Tetragonal ScYInGa from first principles

This crystal was modelled from LaYInGa (P4mm) by replacing La by Sc.

Structure relaxed by r2SCAN in our DFT code. Relaxed separately: PBEsol (our DFT code).

Computing times, on virtual CPUs of a shared Intel Xeon server
Method | k-points | One run
r2SCAN (our DFT code) | 10×10×5 | 55 s on 1 CPU
PBEsol (our DFT code) | 10×10×5 | 38 s on 1 CPU
rSCAN (VASP) | 10×10×5 | not given
HSE06 (our DFT code) | 8×8×4 | 95 s on 2 CPUs
HISS+SOC (our DFT code) | 8×8×4 | 3 min on 8 CPUs
One run is the wall time to compute the 4-atom cell from scratch, at fixed geometry with those k-points, plus any analysis of its bands, orbitals and charges, which differs between methods.

The plasma energy is the unscreened one, from the bands' slopes on the Fermi surface, which was sampled on a fine grid of its own, and not on the k-mesh. It is not the plasmon's energy, which is shifted by transitions between bands. Among metals that have been measured, Drude fits to optical data mostly come within 10% of such values for simple and noble metals. They are up to about 40% lower for transition metals and their compounds, and lower still for strongly correlated ones. The mean over directions is a root mean square. The resistivity is only the part that phonons cause in a perfect, ordered crystal, by the Boltzmann equation with harmonic phonons and no thermal expansion. In tests, half of 74 compounds measured 1.1 to 2 times r2SCAN's value, or 1.2 to 2.1 times PBEsol's, in part from their defects. A quarter measured more, carbides often several times as much, and a few about a third less than was computed. The mean over directions is the inverse of the mean conductivity, and is near a polycrystal's value.

Tetragonal, P4mm (No. 99), with a = 3.530 Å, c = 7.222 Å
Ga 1b (1/2, 1/2, 0.215)
Y 1a (0, 0, 0.470)
In 1b (1/2, 1/2, 0.756)
Sc 1a (0, 0, 0.003)

Property | Method and value
Formation energy (eV/atom) | r2SCAN gives −0.604, PBEsol gives −0.571
Volume per atom (Å³) | r2SCAN gives 22.50, PBEsol gives 21.76
Resistivity from phonons at 300 K (mean over directions), in μΩ cm | r2SCAN gives 37.7, PBEsol gives 35.9
Drude plasma energy (mean over directions), in eV | r2SCAN gives 3.85, PBEsol gives 3.67

It has no band gap in r2SCAN, and the states at the Fermi level are mainly Sc d and Y d. It has none in HSE06 or HISS+SOC either.

At 0 K, r2SCAN finds no imaginary vibration in a supercell of 128 atoms.